Relaxed structures: Sc4InN5

In Sc4InN5, one In atom in 5 was replaced by Zn or Ge. All runs used one cell of 50 atoms, in which the atoms and the lattice relaxed.

Zn substituting for In in Sc4InN5 (I4/mmm), 1 in 5, spin-polarized, relaxed in PBE (VASP):
{"group": "I4/m", "cell": {"a": 7.164, "c": 22.916}, "sites": [["In", "8h", 0.1026, 0.3017, 0.5], ["N", "2b", 0, 0, 0.5], ["N", "4e", 0, 0, 0.1046], ["N", "4e", 0, 0, 0.2998], ["N", "8h", 0.0991, 0.297, 0], ["N", "16i", 0.0999, 0.3001, 0.2007], ["N", "16i", 0.1005, 0.3001, 0.396], ["Sc", "4e", 0, 0, 0.2008], ["Sc", "4e", 0, 0, 0.3979], ["Sc", "16i", 0.0989, 0.297, 0.1009], ["Sc", "16i", 0.1, 0.3005, 0.2994], ["Zn", "2a", 0, 0, 0]]}

Ge substituting for In in Sc4InN5 (I4/mmm), 1 in 5, relaxed in PBE (VASP):
{"group": "I4/m", "cell": {"a": 7.172, "c": 22.75}, "sites": [["Ge", "2a", 0, 0, 0], ["In", "8h", 0.1036, 0.3002, 0.5], ["N", "2b", 0, 0, 0.5], ["N", "4e", 0, 0, 0.1001], ["N", "4e", 0, 0, 0.2996], ["N", "8h", 0.0898, 0.275, 0], ["N", "16i", 0.0977, 0.3005, 0.3977], ["N", "16i", 0.0998, 0.2993, 0.2002], ["Sc", "4e", 0, 0, 0.2007], ["Sc", "4e", 0, 0, 0.3975], ["Sc", "16i", 0.0992, 0.2989, 0.1021], ["Sc", "16i", 0.0998, 0.3, 0.2991]]}
